Relaxed structures: Nb3Pd

The outermost plane of Nb on both faces of a (010) film of Nb3Pd was replaced by V, Cr or Zr. The film has 16 atoms in its cell. They relaxed, at the in-plane lattice that an earlier step gave it.

A (010) film of Nb3Pd, about 9 Å thick ({110} on the underlying cubic axes), relaxed in PBEsol:
16
Lattice="8.989 0 0 0 3.3941 0 0 0 19.5567" pbc="T T F"
Nb 2.241 0 6.527
Nb 6.748 0 6.527
Nb 0 1.697 6.494
Pd 4.495 1.697 6.605
Nb 2.31 1.697 8.645
Nb 6.679 1.697 8.645
Nb 0 0 8.662
Pd 4.495 0 8.715
Pd 4.495 1.697 10.841
Nb 2.31 0 10.912
Nb 6.679 0 10.912
Nb 0 1.697 10.895
Pd 4.495 0 12.952
Nb 2.241 1.697 13.03
Nb 6.748 1.697 13.03
Nb 0 0 13.062

A (010) film of Nb3Pd, about 9 Å thick ({110} on the underlying cubic axes), relaxed in r2SCAN:
16
Lattice="8.989 0 0 0 3.3941 0 0 0 19.5567" pbc="T T F"
Nb 0 1.697 6.436
Nb 2.234 0 6.475
Nb 6.755 0 6.475
Pd 4.495 1.697 6.561
Nb 0 0 8.646
Nb 2.306 1.697 8.624
Nb 6.683 1.697 8.624
Pd 4.495 0 8.701
Nb 2.306 0 10.932
Nb 6.683 0 10.932
Nb 0 1.697 10.911
Pd 4.495 1.697 10.855
Pd 4.495 0 12.996
Nb 0 0 13.121
Nb 2.234 1.697 13.082
Nb 6.755 1.697 13.082

A (010) film of Nb3Pd, about 9 Å thick ({110} on the underlying cubic axes), with V for the outermost Nb, spin-polarized, relaxed in PBEsol:
16
Lattice="8.989 0 0 0 3.3941 0 0 0 19.5673" pbc="T T F"
Pd 4.495 1.697 6.624
V 2.181 0 6.725
V 6.808 0 6.725
V 0 1.697 6.766
Nb 2.336 1.697 8.626
Nb 6.653 1.697 8.626
Nb 0 0 8.678
Pd 4.495 0 8.703
Nb 2.336 0 10.942
Nb 6.653 0 10.942
Nb 0 1.697 10.889
Pd 4.495 1.697 10.865
V 0 0 12.801
V 2.181 1.697 12.843
V 6.808 1.697 12.843
Pd 4.495 0 12.943

A (010) film of Nb3Pd, about 9 Å thick ({110} on the underlying cubic axes), with V for the outermost Nb, spin-polarized, relaxed in r2SCAN (doubtful):
16
Lattice="8.989 0 0 0 3.3941 0 0 0 19.5673" pbc="T T F"
Pd 4.495 1.697 6.547
V 2.316 0 6.6
V 6.673 0 6.6
V 0 1.697 6.693
Nb 0 0 8.649
Nb 2.32 1.697 8.645
Nb 6.669 1.697 8.645
Pd 4.495 0 8.682
Nb 2.32 0 10.922
Nb 6.669 0 10.922
Nb 0 1.697 10.918
Pd 4.495 1.697 10.886
V 0 0 12.875
Pd 4.495 0 13.02
V 2.316 1.697 12.967
V 6.673 1.697 12.967

A (010) film of Nb3Pd, about 9 Å thick ({110} on the underlying cubic axes), with Cr for the outermost Nb, spin-polarized, relaxed in PBEsol (doubtful):
16
Lattice="8.989 0 0 0 3.3941 0 0 0 19.5673" pbc="T T F"
Pd 4.495 1.697 6.625
Cr 2.228 0 6.662
Cr 6.761 0 6.662
Cr 0 1.697 6.669
Nb 0 0 8.673
Pd 4.495 0 8.71
Nb 2.323 1.697 8.665
Nb 6.666 1.697 8.665
Nb 2.323 0 10.903
Nb 6.666 0 10.903
Nb 0 1.697 10.895
Pd 4.495 1.697 10.857
Cr 0 0 12.898
Pd 4.495 0 12.942
Cr 2.228 1.697 12.906
Cr 6.761 1.697 12.906

A (010) film of Nb3Pd, about 9 Å thick ({110} on the underlying cubic axes), with Cr for the outermost Nb, spin-polarized, relaxed in r2SCAN (doubtful):
16
Lattice="8.989 0 0 0 3.3941 0 0 0 19.5673" pbc="T T F"
Cr 0 1.697 6.437
Cr 2.421 0 6.526
Cr 6.568 0 6.526
Pd 4.495 1.697 6.599
Nb 0 0 8.589
Pd 4.495 0 8.704
Nb 2.288 1.697 8.678
Nb 6.701 1.697 8.678
Nb 2.288 0 10.889
Nb 6.701 0 10.889
Pd 4.495 1.697 10.863
Nb 0 1.697 10.978
Pd 4.495 0 12.969
Cr 2.421 1.697 13.042
Cr 6.568 1.697 13.042
Cr 0 0 13.131

A (010) film of Nb3Pd, about 9 Å thick ({110} on the underlying cubic axes), with Zr for the outermost Nb, relaxed in PBEsol:
16
Lattice="8.989 0 0 0 3.3941 0 0 0 19.5673" pbc="T T F"
Zr 0 1.697 6.243
Zr 2.434 0 6.329
Zr 6.555 0 6.329
Pd 4.495 1.697 6.647
Nb 0 0 8.632
Pd 4.495 0 8.735
Nb 2.268 1.697 8.712
Nb 6.721 1.697 8.712
Pd 4.495 1.697 10.832
Nb 2.268 0 10.855
Nb 6.721 0 10.855
Nb 0 1.697 10.935
Pd 4.495 0 12.92
Zr 2.434 1.697 13.238
Zr 6.555 1.697 13.238
Zr 0 0 13.325

A (010) film of Nb3Pd, about 9 Å thick ({110} on the underlying cubic axes), with Zr for the outermost Nb, relaxed in r2SCAN:
16
Lattice="8.989 0 0 0 3.3941 0 0 0 19.5673" pbc="T T F"
Zr 0 1.697 6.076
Zr 2.441 0 6.261
Zr 6.548 0 6.261
Pd 4.495 1.697 6.621
Nb 0 0 8.589
Pd 4.495 0 8.726
Nb 2.245 1.697 8.699
Nb 6.744 1.697 8.699
Pd 4.495 1.697 10.842
Nb 2.245 0 10.868
Nb 6.744 0 10.868
Nb 0 1.697 10.978
Pd 4.495 0 12.946
Zr 2.441 1.697 13.306
Zr 6.548 1.697 13.306
Zr 0 0 13.491
